Cubic Ge6SiO8 from first principles

This crystal was modelled from Sn6SiO8 (F-43m) by replacing Sn by Ge.

The geometry is from r2SCAN (our DFT code, 500 eV cutoff) under symmetry constraints. Single-point runs followed with the hybrid HSE06 (VASP). Values from PBEsol (our DFT code) follow a separate relaxation.

Computing times, on virtual CPUs of a shared AMD EPYC server
Method | k-points | One run
r2SCAN (our DFT code) | 5×5×5 | 55 s on 1 CPU
PBEsol (our DFT code) | 5×5×5 | 34 s on 1 CPU
SCAN (VASP) | 5×5×5 | not given
MS-B86bl (VASP) | 5×5×5 | not given
sX-LDA (VASP) | 3×3×3 | not given
HSE06 (VASP) | 3×3×3 | not given
One run is the wall time to compute the 15-atom cell from scratch, at fixed geometry with those k-points, plus any analysis of its bands, orbitals and charges, which differs between methods.

A machine-learned potential finds that this structure, once disturbed, distorts and gains at least 20 meV per atom.

The crystal is cubic (F-43m). Its primitive cell in POSCAR format:
Ge6SiO8
1.0
0 4.9393 4.9393
4.9393 0 4.9393
4.9393 4.9393 0
O Si Ge
8 1 6
Direct
0.1541 0.1541 0.1541
0.5376 0.1541 0.1541
0.1541 0.1541 0.5376
0.1541 0.5376 0.1541
0.8993 0.8993 0.8993
0.3022 0.8993 0.8993
0.8993 0.8993 0.3022
0.8993 0.3022 0.8993
0.25 0.25 0.25
0.7686 0.2314 0.2314
0.7686 0.2314 0.7686
0.2314 0.7686 0.7686
0.2314 0.7686 0.2314
0.7686 0.7686 0.2314
0.2314 0.2314 0.7686

At 0 K, r2SCAN finds it unstable, with imaginary vibration at the zone centre (down to 157i cm⁻¹).

Property | r2SCAN | HSE06 | PBEsol
Band gap (eV) | 2.80 | 3.41 | 2.31
Formation energy (eV/atom) | −1.526 | n/a | −1.508
Volume per atom (Å³) | 16.07 | n/a | 15.84
Bulk modulus (GPa) | n/a | n/a | 41
Harmonic-mean electron mass (m_e) | 0.572 | n/a | 0.556
Harmonic-mean hole mass (m_e) | 3.43 | n/a | n/a

In r2SCAN the gap is indirect; the valence edge is mainly Ge s, O p and Ge p; the conduction edge is mainly Ge p.